Relaxed structures: Fe3Pt

In Fe3Pt, one Fe atom in 24 was replaced by Nb or Ta. All runs used one cell of 32 atoms, in which the atoms and the lattice relaxed.

Nb substituting for Fe in Fe3Pt (Pm-3m), 1 in 24, spin-polarized, relaxed in PBEsol:
{"group": "P4/mmm", "cell": {"a": 7.385, "c": 7.328}, "sites": [["Fe", "1b", 0, 0, 0.5], ["Fe", "1c", 0.5, 0.5, 0], ["Fe", "1d", 0.5, 0.5, 0.5], ["Fe", "2e", 0, 0.5, 0.5], ["Fe", "2f", 0, 0.5, 0], ["Fe", "8s", 0, 0.2581, 0.2545], ["Fe", "8t", 0.2539, 0.5, 0.2509], ["Nb", "1a", 0, 0, 0], ["Pt", "4j", 0.2534, 0.2534, 0], ["Pt", "4k", 0.251, 0.251, 0.5]]}

Ta substituting for Fe in Fe3Pt (Pm-3m), 1 in 24, spin-polarized, relaxed in PBEsol:
{"group": "P4/mmm", "cell": {"a": 7.379, "c": 7.34}, "sites": [["Fe", "1b", 0, 0, 0.5], ["Fe", "1c", 0.5, 0.5, 0], ["Fe", "1d", 0.5, 0.5, 0.5], ["Fe", "2e", 0, 0.5, 0.5], ["Fe", "2f", 0, 0.5, 0], ["Fe", "8s", 0, 0.2578, 0.2552], ["Fe", "8t", 0.2538, 0.5, 0.2506], ["Pt", "4j", 0.2528, 0.2528, 0], ["Pt", "4k", 0.2513, 0.2513, 0.5], ["Ta", "1a", 0, 0, 0]]}

Ta substituting for Fe in Fe3Pt (Pm-3m), 1 in 24, spin-polarized, relaxed in r2SCAN (doubtful: the cells may differ in a second way, such as a distortion that only some of them made, so their differences needn't come from the stated change):
{"group": "P4/mmm", "cell": {"a": 7.394, "c": 7.762}, "sites": [["Fe", "1b", 0, 0, 0.5], ["Fe", "1c", 0.5, 0.5, 0], ["Fe", "1d", 0.5, 0.5, 0.5], ["Fe", "2e", 0, 0.5, 0.5], ["Fe", "2f", 0, 0.5, 0], ["Fe", "8s", 0, 0.2626, 0.2541], ["Fe", "8t", 0.2566, 0.5, 0.2505], ["Pt", "4j", 0.2533, 0.2533, 0], ["Pt", "4k", 0.2512, 0.2512, 0.5], ["Ta", "1a", 0, 0, 0]]}

Ta substituting for Fe in Fe3Pt (Pm-3m), 1 in 24, spin-polarized, relaxed in HSE06:
{"group": "P4/mmm", "cell": {"a": 7.58, "c": 7.69}, "sites": [["Fe", "1b", 0, 0, 0.5], ["Fe", "1c", 0.5, 0.5, 0], ["Fe", "1d", 0.5, 0.5, 0.5], ["Fe", "2e", 0, 0.5, 0.5], ["Fe", "2f", 0, 0.5, 0], ["Fe", "8s", 0, 0.2582, 0.2551], ["Fe", "8t", 0.2542, 0.5, 0.2501], ["Pt", "4j", 0.2528, 0.2528, 0], ["Pt", "4k", 0.2525, 0.2525, 0.5], ["Ta", "1a", 0, 0, 0]]}
